Relaxed structures: Zr4CN

Films of Zr4CN with (010) faces were cut to different thicknesses. Each has the bulk's composition, and bare surfaces. Indices refer to the conventional cell of the ordered crystal (Cmmm). On the tetragonal axes of the simpler crystal in which C and N aren't told apart, (010) is of the type {110}. The in-plane lattice was held at the bulk's, and all atoms relaxed.

The (010) surface of Zr4CN (Cmmm), 3.8 Å film, relaxed in PBEsol (VASP):
6
Lattice="3.3226 0 0 0 7.6371 0 0 0 16.1365" pbc="T T F"
Zr 0 0 6.617
C 1.661 0 8.068
Zr 1.661 2.33 8.068
N 0 3.819 8.068
Zr 1.661 5.307 8.068
Zr 0 0 9.52

The (010) surface of Zr4CN (Cmmm), 7.7 Å film, relaxed in PBEsol (VASP):
12
Lattice="3.3226 0 0 0 7.6371 0 0 0 19.9655" pbc="T T F"
Zr 0 0 6.625
C 1.661 0 8.057
Zr 1.661 2.308 8.067
N 0 3.819 8.051
Zr 1.661 5.329 8.067
Zr 0 0 9.628
Zr 0 3.819 10.337
N 0 0 11.914
Zr 1.661 1.511 11.898
C 1.661 3.819 11.908
Zr 1.661 6.126 11.898
Zr 0 3.819 13.34

The (010) surface of Zr4CN (Cmmm), 11.5 Å film, relaxed in PBEsol (VASP):
18
Lattice="3.3226 0 0 0 7.6371 0 0 0 23.7946" pbc="T T F"
Zr 0 0 6.624
Zr 1.661 2.305 8.05
N 0 3.819 8.036
Zr 1.661 5.332 8.05
C 1.661 0 8.068
Zr 0 0 9.643
Zr 0 3.819 10.338
N 0 0 11.897
Zr 1.661 1.547 11.897
C 1.661 3.819 11.897
Zr 1.661 6.091 11.897
Zr 0 3.819 13.457
Zr 0 0 14.152
C 1.661 0 15.726
Zr 1.661 2.305 15.745
Zr 1.661 5.332 15.745
N 0 3.819 15.758
Zr 0 0 17.17

The (010) surface of Zr4CN (Cmmm), 15.3 Å film, relaxed in PBEsol (VASP):
24
Lattice="3.3226 0 0 0 7.6371 0 0 0 27.6237" pbc="T T F"
Zr 0 0 6.626
Zr 1.661 2.306 8.045
N 0 3.819 8.03
Zr 1.661 5.331 8.045
C 1.661 0 8.067
Zr 0 0 9.642
Zr 0 3.819 10.333
N 0 0 11.895
Zr 1.661 1.543 11.893
C 1.661 3.819 11.892
Zr 1.661 6.094 11.893
Zr 0 3.819 13.465
Zr 0 0 14.159
C 1.661 0 15.731
Zr 1.661 2.275 15.73
N 0 3.819 15.729
Zr 1.661 5.362 15.73
Zr 0 0 17.29
Zr 0 3.819 17.982
N 0 0 19.593
Zr 1.661 1.513 19.579
C 1.661 3.819 19.557
Zr 1.661 6.124 19.579
Zr 0 3.819 20.998
